Relaxed structures: Nb3CN2

A uniaxial stress strained Nb3CN2 along [001]. Positive strain is tensile. Indices refer to the conventional cell of the ordered crystal (C2/m). On the cubic axes of the simpler crystal in which C and N aren't told apart, [001] is of the type <211>. The atoms and the rest of the lattice relaxed, so that the only stress is the imposed one.

Nb3CN2 (C2/m), relaxed in r2SCAN:
{"group": "C2/m", "cell": {"a": 16.327, "b": 3.128, "c": 5.447, "beta": 109.27}, "sites": [["C", "4i", 0.0796, 0, 0.4057], ["N", "4i", 0.0866, 0.5, 0.9194], ["N", "4i", 0.2453, 0, 0.2366], ["Nb", "2a", 0, 0, 0], ["Nb", "2d", 0, 0.5, 0.5], ["Nb", "4i", 0.1644, 0.5, 0.3507], ["Nb", "4i", 0.1659, 0, 0.8053]]}

Nb3CN2 (C2/m), relaxed in PBE:
{"group": "C2/m", "cell": {"a": 16.339, "b": 3.136, "c": 5.463, "beta": 109.5}, "sites": [["C", "4i", 0.0805, 0, 0.4085], ["N", "4i", 0.0863, 0.5, 0.9199], ["N", "4i", 0.2461, 0, 0.2388], ["Nb", "2a", 0, 0, 0], ["Nb", "2d", 0, 0.5, 0.5], ["Nb", "4i", 0.1647, 0.5, 0.3489], ["Nb", "4i", 0.1661, 0, 0.8096]]}

Nb3CN2 (C2/m), +1.2% uniaxial strain along [001], relaxed in r2SCAN:
{"group": "C2/m", "cell": {"a": 16.297, "b": 3.119, "c": 5.512, "beta": 109.68}, "sites": [["C", "4i", 0.0797, 0, 0.4048], ["N", "4i", 0.0868, 0.5, 0.9196], ["N", "4i", 0.2453, 0, 0.2353], ["Nb", "2a", 0, 0, 0], ["Nb", "2d", 0, 0.5, 0.5], ["Nb", "4i", 0.1651, 0.5, 0.3512], ["Nb", "4i", 0.1656, 0, 0.8039]]}

Nb3CN2 (C2/m), +1.2% uniaxial strain along [001], relaxed in PBE:
{"group": "C2/m", "cell": {"a": 16.293, "b": 3.128, "c": 5.527, "beta": 109.71}, "sites": [["C", "4i", 0.0805, 0, 0.7534], ["N", "4i", 0.0866, 0.5, 0.253], ["N", "4i", 0.246, 0, 0.2546], ["Nb", "2a", 0, 0, 0], ["Nb", "2d", 0, 0.5, 0.5], ["Nb", "4i", 0.1653, 0.5, 0.9809], ["Nb", "4i", 0.1658, 0, 0.5237]]}

Nb3CN2 (C2/m), +2.4% uniaxial strain along [001], relaxed in r2SCAN:
{"group": "C2/m", "cell": {"a": 16.258, "b": 3.111, "c": 5.578, "beta": 110.03}, "sites": [["C", "4i", 0.0798, 0, 0.4038], ["N", "4i", 0.0869, 0.5, 0.92], ["N", "4i", 0.2455, 0, 0.2338], ["Nb", "2a", 0, 0, 0], ["Nb", "2d", 0, 0.5, 0.5], ["Nb", "4i", 0.165, 0, 0.8024], ["Nb", "4i", 0.166, 0.5, 0.3517]]}

Nb3CN2 (C2/m), +2.4% uniaxial strain along [001], relaxed in PBE:
{"group": "C2/m", "cell": {"a": 16.243, "b": 3.12, "c": 5.593, "beta": 109.91}, "sites": [["C", "4i", 0.0805, 0, 0.7544], ["N", "4i", 0.0868, 0.5, 0.2531], ["N", "4i", 0.246, 0, 0.256], ["Nb", "2a", 0, 0, 0], ["Nb", "2d", 0, 0.5, 0.5], ["Nb", "4i", 0.1654, 0, 0.5246], ["Nb", "4i", 0.1659, 0.5, 0.9816]]}

Nb3CN2 (C2/m), +3.6% uniaxial strain along [001], relaxed in r2SCAN:
{"group": "C2/m", "cell": {"a": 16.211, "b": 3.104, "c": 5.643, "beta": 110.33}, "sites": [["C", "4i", 0.0801, 0, 0.4027], ["N", "4i", 0.087, 0.5, 0.9205], ["N", "4i", 0.2459, 0, 0.2322], ["Nb", "2a", 0, 0, 0], ["Nb", "2d", 0, 0.5, 0.5], ["Nb", "4i", 0.1643, 0, 0.8006], ["Nb", "4i", 0.1671, 0.5, 0.3523]]}

Nb3CN2 (C2/m), +3.6% uniaxial strain along [001], relaxed in PBE:
{"group": "C2/m", "cell": {"a": 16.198, "b": 3.112, "c": 5.659, "beta": 110.16}, "sites": [["C", "4i", 0.0806, 0, 0.7555], ["N", "4i", 0.0869, 0.5, 0.2531], ["N", "4i", 0.2462, 0, 0.2575], ["Nb", "2a", 0, 0, 0], ["Nb", "2d", 0, 0.5, 0.5], ["Nb", "4i", 0.1648, 0, 0.5255], ["Nb", "4i", 0.1667, 0.5, 0.9826]]}

Nb3CN2 (C2/m), +3.6% uniaxial strain along [001], other dimensions held, relaxed in r2SCAN:
{"group": "C2/m", "cell": {"a": 16.39, "b": 3.128, "c": 5.643, "beta": 109.92}, "sites": [["C", "4i", 0.0797, 0, 0.4024], ["N", "4i", 0.0869, 0.5, 0.919], ["N", "4i", 0.2461, 0, 0.2343], ["Nb", "2a", 0, 0, 0], ["Nb", "2d", 0, 0.5, 0.5], ["Nb", "4i", 0.1644, 0, 0.7989], ["Nb", "4i", 0.1661, 0.5, 0.3518]]}

Nb3CN2 (C2/m), +3.6% uniaxial strain along [001], other dimensions held, relaxed in PBE:
{"group": "C2/m", "cell": {"a": 16.405, "b": 3.137, "c": 5.659, "beta": 110.14}, "sites": [["C", "4i", 0.0804, 0, 0.4052], ["N", "4i", 0.0868, 0.5, 0.9196], ["N", "4i", 0.2466, 0, 0.2361], ["Nb", "2a", 0, 0, 0], ["Nb", "2d", 0, 0.5, 0.5], ["Nb", "4i", 0.1646, 0, 0.8021], ["Nb", "4i", 0.1662, 0.5, 0.3503]]}
